Relaxed structures: Pb3S2Se

In Pb3S2Se, every Pb atom was replaced by Ge, Cd or Sn. Each began in the structure of Pb3S2Se, and the atoms and the lattice relaxed within its symmetry.

Pb3S2Se (P-3m1), relaxed in AM05 (SIESTA):
{"group": "P-3m1", "cell": {"a": 4.259, "c": 10.439}, "sites": [["Pb", "1b", 0, 0, 0.5], ["Pb", "2d", "1/3", "2/3", 0.1755], ["S", "2d", "1/3", "2/3", 0.6624], ["Se", "1a", 0, 0, 0]]}

Ge3S2Se (P-3m1), unstable to distortion according to a learned potential, relaxed in r2SCAN (our DFT code):
{"group": "P-3m1", "cell": {"a": 3.87, "c": 9.466}, "sites": [["Ge", "1b", 0, 0, 0.5], ["Ge", "2d", "1/3", "2/3", 0.1757], ["S", "2d", "1/3", "2/3", 0.662], ["Se", "1a", 0, 0, 0]]}

Ge3S2Se (P-3m1), unstable to distortion according to a learned potential, relaxed in LDA (VASP):
{"group": "P-3m1", "cell": {"a": 3.805, "c": 9.3}, "sites": [["Ge", "1b", 0, 0, 0.5], ["Ge", "2d", "1/3", "2/3", 0.1763], ["S", "2d", "1/3", "2/3", 0.6616], ["Se", "1a", 0, 0, 0]]}

Ge3S2Se (P-3m1), unstable to distortion according to a learned potential, relaxed in AM05 (SIESTA):
{"group": "P-3m1", "cell": {"a": 3.869, "c": 9.463}, "sites": [["Ge", "1b", 0, 0, 0.5], ["Ge", "2d", "1/3", "2/3", 0.1773], ["S", "2d", "1/3", "2/3", 0.6613], ["Se", "1a", 0, 0, 0]]}

Cd3S2Se (P-3m1), relaxed in r2SCAN (our DFT code):
{"group": "P-3m1", "cell": {"a": 3.911, "c": 9.581}, "sites": [["Cd", "1b", 0, 0, 0.5], ["Cd", "2d", "1/3", "2/3", 0.175], ["S", "2d", "1/3", "2/3", 0.6623], ["Se", "1a", 0, 0, 0]]}

Cd3S2Se (P-3m1), relaxed in LDA (VASP):
{"group": "P-3m1", "cell": {"a": 3.837, "c": 9.435}, "sites": [["Cd", "1b", 0, 0, 0.5], ["Cd", "2d", "1/3", "2/3", 0.1761], ["S", "2d", "1/3", "2/3", 0.6621], ["Se", "1a", 0, 0, 0]]}

Sn3S2Se (P-3m1), unstable to distortion according to a learned potential, relaxed in r2SCAN (our DFT code):
{"group": "P-3m1", "cell": {"a": 4.159, "c": 10.175}, "sites": [["S", "2d", "1/3", "2/3", 0.6622], ["Se", "1a", 0, 0, 0], ["Sn", "1b", 0, 0, 0.5], ["Sn", "2d", "1/3", "2/3", 0.1755]]}

Sn3S2Se (P-3m1), unstable to distortion according to a learned potential, relaxed in LDA (VASP):
{"group": "P-3m1", "cell": {"a": 4.077, "c": 9.989}, "sites": [["S", "2d", "1/3", "2/3", 0.6619], ["Se", "1a", 0, 0, 0], ["Sn", "1b", 0, 0, 0.5], ["Sn", "2d", "1/3", "2/3", 0.1761]]}

Sn3S2Se (P-3m1), held on the lattice of Pb3S2Se, relaxed in r2SCAN (our DFT code):
{"group": "P-3m1", "cell": {"a": 4.272, "c": 10.462}, "sites": [["S", "2d", "1/3", "2/3", 0.6625], ["Se", "1a", 0, 0, 0], ["Sn", "1b", 0, 0, 0.5], ["Sn", "2d", "1/3", "2/3", 0.175]]}

Sn3S2Se (P-3m1), held on the lattice of Pb3S2Se, relaxed in LDA (VASP):
{"group": "P-3m1", "cell": {"a": 4.182, "c": 10.254}, "sites": [["S", "2d", "1/3", "2/3", 0.6622], ["Se", "1a", 0, 0, 0], ["Sn", "1b", 0, 0, 0.5], ["Sn", "2d", "1/3", "2/3", 0.1755]]}
